MgHgS2 (Pmc21)

This crystal was modelled from MgHgS2 (P-4m2; itself a constructed crystal) by relaxing it anew from a structure of space group Pmc21.

How was it computed?
VASP relaxed the cell in r2SCAN, with PBE PAW potentials (Mg, S, Hg), a 450 eV cutoff, Gaussian smearing of 0.02 eV. That geometry also served for G0W0@r2SCAN (VASP).

Computing times, on virtual CPUs of a shared Intel Xeon server
Method | k-points | One run
r2SCAN (VASP) | 6×4×4 | not given
GLLB-SC (GPAW) | 6×4×4 | 2.3 min on 2 CPUs
TASK (GPAW) | 6×4×4 | 3.8 min on 2 CPUs
HSE06 (Quantum ESPRESSO) | 3×2×2 | not given
DD-r2SCANH (VASP) | 3×2×2 | not given
G0W0@r2SCAN (VASP) | 4×2×2 | not given
evGW@r2SCAN (VASP) | 3×2×2 | not given
One run is the wall time to compute the 8-atom cell from scratch, at fixed geometry with those k-points, plus any analysis of its bands, orbitals and charges, which differs between methods. One run of DD-r2SCANH (VASP) leaves out the run for its permittivity.

The G0W0@r2SCAN gap is rough, as its basis and k-mesh aren't fully converged. Spin-orbit coupling is left out of the properties listed below, though the crystal holds Hg. The formation energy's elemental references include the S8 molecule. For the thermal conductivity, force constants were fitted to randomly displaced supercells, with k-meshes of their own, for the phonons' Boltzmann equation with three-phonon, four-phonon and isotope scattering. The crystal is perfect, ordered and at its 0 K volume, and conduction and scattering by electrons are left out. With r2SCAN or PBEsol, half of about 90 measured crystals came within a fifth and nine in ten within a factor of 2, not counting the softest and most anharmonic, for which no value is given. Heat that tunnels between modes is added, by Wigner's formula. Where no program gave Born charges under r2SCAN, PBEsol's were used, which in eleven tests changed a value by up to 4%. A random alloy can conduct several times less than an ordered one, and tens of times less if its masses differ widely. A learned potential lacks long-range dipole forces, and is typically 10 to 25% from DFT.

Where are the atoms?
data_MgHgS2
_symmetry_space_group_name_H-M 'Pmc21'
_symmetry_Int_Tables_number 26
_cell_length_a 4.116
_cell_length_b 7.053
_cell_length_c 6.689
_cell_angle_alpha 90
_cell_angle_beta 90
_cell_angle_gamma 90
loop_
_atom_site_label
_atom_site_fract_x
_atom_site_fract_y
_atom_site_fract_z
Mg1 0 0.1688 0
S1 0 0.1535 0.3654
S2 0.5 0.6752 0.3887
Hg1 0.5 0.6727 0.0044

What is known of its stability?
At 0 K, r2SCAN finds no imaginary vibration at the zone centre, though PBEsol in the program ABINIT finds a vibration that is very soft or unstable.

What does the calculation predict?
Band gap (eV): r2SCAN gives 1.63, G0W0@r2SCAN gives 2.42
Formation energy (eV/atom): r2SCAN gives −0.920
Volume per atom (Å³): r2SCAN gives 24.27
Mean lattice thermal conductivity at 300 K (W/(m K)): r2SCAN gives 1.80

In r2SCAN the gap is direct; the valence edge is mainly S p; the conduction edge is mainly Hg s and S s. evGW@r2SCAN tends to overestimate gaps. The self-consistent evGW@r2SCAN in the program VASP gives a band gap of 2.72 eV.